Relaxed structures: Cu2HgGeSeTe3

Biaxial strain was applied to Cu2HgGeSeTe3 in the (001) plane. Positive strain is tensile. Indices refer to the conventional cell of the ordered crystal (Cm). On the tetragonal axes of the simpler crystal in which Se and Te aren't told apart, (001) is of the type {001}. The atoms and the rest of the lattice relaxed, so that the only stress is the imposed one.

Cu2HgGeSeTe3 (Cm), relaxed in r2SCAN (VASP):
{"group": "Cm", "cell": {"a": 8.609, "b": 8.628, "c": 7.249, "beta": 125.88}, "sites": [["Cu", "4b", 0.4959, 0.2631, 0.9906], ["Ge", "2a", 0.0023, 0, 0.4697], ["Hg", "2a", 0.4912, 0, 0.476], ["Se", "2a", 0.0956, 0, 0.2107], ["Te", "2a", 0.1236, 0.5, 0.1968], ["Te", "4b", 0.1312, 0.2343, 0.7556]]}

Cu2HgGeSeTe3 (Cm), -2.4% biaxial strain in the (001) plane, relaxed in r2SCAN (VASP):
{"group": "Cm", "cell": {"a": 8.403, "b": 8.421, "c": 7.335, "beta": 124.41}, "sites": [["Cu", "4b", 0.0038, 0.2361, 0.0091], ["Ge", "2a", 0.4975, 0.5, 0.5291], ["Hg", "2a", 0.0101, 0.5, 0.5259], ["Se", "2a", 0.4028, 0.5, 0.7873], ["Te", "2a", 0.376, 0, 0.8015], ["Te", "4b", 0.3696, 0.2648, 0.2462]]}

Cu2HgGeSeTe3 (Cm), -2.4% biaxial strain in the (001) plane, relaxed in PBEsol (VASP):
{"group": "Cm", "cell": {"a": 8.343, "b": 8.347, "c": 7.292, "beta": 124.35}, "sites": [["Cu", "4b", 0.4957, 0.2644, 0.9909], ["Ge", "2a", 0.0035, 0, 0.4717], ["Hg", "2a", 0.489, 0, 0.4724], ["Se", "2a", 0.0988, 0, 0.2104], ["Te", "2a", 0.122, 0.5, 0.1962], ["Te", "4b", 0.1311, 0.2371, 0.7565]]}

Cu2HgGeSeTe3 (Cm), -1.2% biaxial strain in the (001) plane, relaxed in r2SCAN (VASP):
{"group": "Cm", "cell": {"a": 8.506, "b": 8.524, "c": 7.292, "beta": 125.13}, "sites": [["Cu", "4b", 0.0038, 0.2365, 0.0093], ["Ge", "2a", 0.4978, 0.5, 0.5298], ["Hg", "2a", 0.0095, 0.5, 0.5249], ["Se", "2a", 0.4036, 0.5, 0.7883], ["Te", "2a", 0.3764, 0, 0.8023], ["Te", "4b", 0.3691, 0.2653, 0.2453]]}

Cu2HgGeSeTe3 (Cm), -1.2% biaxial strain in the (001) plane, relaxed in PBEsol (VASP):
{"group": "Cm", "cell": {"a": 8.445, "b": 8.45, "c": 7.244, "beta": 125.09}, "sites": [["Cu", "4b", 0.4957, 0.264, 0.9909], ["Ge", "2a", 0.0031, 0, 0.471], ["Hg", "2a", 0.4893, 0, 0.4731], ["Se", "2a", 0.098, 0, 0.2093], ["Te", "2a", 0.1215, 0.5, 0.1953], ["Te", "4b", 0.1317, 0.2367, 0.7575]]}

Cu2HgGeSeTe3 (Cm), +1.2% biaxial strain in the (001) plane, relaxed in r2SCAN (VASP):
{"group": "Cm", "cell": {"a": 8.713, "b": 8.731, "c": 7.206, "beta": 126.64}, "sites": [["Cu", "4b", 0.0043, 0.2371, 0.0096], ["Ge", "2a", 0.4979, 0.5, 0.5311], ["Hg", "2a", 0.008, 0.5, 0.5229], ["Se", "2a", 0.4052, 0.5, 0.7902], ["Te", "2a", 0.3766, 0, 0.8043], ["Te", "4b", 0.3684, 0.2661, 0.2434]]}

Cu2HgGeSeTe3 (Cm), +1.2% biaxial strain in the (001) plane, relaxed in PBEsol (VASP):
{"group": "Cm", "cell": {"a": 8.65, "b": 8.655, "c": 7.154, "beta": 126.64}, "sites": [["Cu", "4b", 0.4957, 0.2633, 0.9907], ["Ge", "2a", 0.0029, 0, 0.47], ["Hg", "2a", 0.4898, 0, 0.4742], ["Se", "2a", 0.0963, 0, 0.2072], ["Te", "2a", 0.121, 0.5, 0.1934], ["Te", "4b", 0.1328, 0.2361, 0.7596]]}

Cu2HgGeSeTe3 (Cm), +2.4% biaxial strain in the (001) plane, relaxed in r2SCAN (VASP):
{"group": "Cm", "cell": {"a": 8.816, "b": 8.835, "c": 7.165, "beta": 127.41}, "sites": [["Cu", "4b", 0.4955, 0.2632, 0.9902], ["Ge", "2a", 0.0015, 0, 0.4681], ["Hg", "2a", 0.4932, 0, 0.4784], ["Se", "2a", 0.0941, 0, 0.2093], ["Te", "2a", 0.123, 0.5, 0.1942], ["Te", "4b", 0.132, 0.2334, 0.7576]]}

Cu2HgGeSeTe3 (Cm), +2.4% biaxial strain in the (001) plane, relaxed in PBEsol (VASP):
{"group": "Cm", "cell": {"a": 8.753, "b": 8.758, "c": 7.109, "beta": 127.44}, "sites": [["Cu", "4b", 0.4958, 0.263, 0.9906], ["Ge", "2a", 0.0027, 0, 0.4696], ["Hg", "2a", 0.4898, 0, 0.4746], ["Se", "2a", 0.0953, 0, 0.2061], ["Te", "2a", 0.1206, 0.5, 0.1925], ["Te", "4b", 0.1334, 0.2358, 0.7607]]}

Cu2HgGeSeTe3 (Cm), +2.4% biaxial strain in the (001) plane, other dimensions held, relaxed in r2SCAN (VASP):
{"group": "Cm", "cell": {"a": 8.816, "b": 8.835, "c": 7.309, "beta": 126.53}, "sites": [["Cu", "4b", 0.4958, 0.2632, 0.9897], ["Ge", "2a", 0.0012, 0, 0.4683], ["Hg", "2a", 0.4933, 0, 0.4789], ["Se", "2a", 0.0941, 0, 0.2107], ["Te", "2a", 0.1237, 0.5, 0.1964], ["Te", "4b", 0.1315, 0.2333, 0.7559]]}

Cu2HgGeSeTe3 (Cm), +2.4% biaxial strain in the (001) plane, other dimensions held, relaxed in PBEsol (VASP):
{"group": "Cm", "cell": {"a": 8.753, "b": 8.758, "c": 7.259, "beta": 126.5}, "sites": [["Cu", "4b", 0.4963, 0.2631, 0.9902], ["Ge", "2a", 0.0021, 0, 0.4697], ["Hg", "2a", 0.4898, 0, 0.4754], ["Se", "2a", 0.0952, 0, 0.2073], ["Te", "2a", 0.1209, 0.5, 0.1944], ["Te", "4b", 0.1332, 0.2357, 0.7591]]}
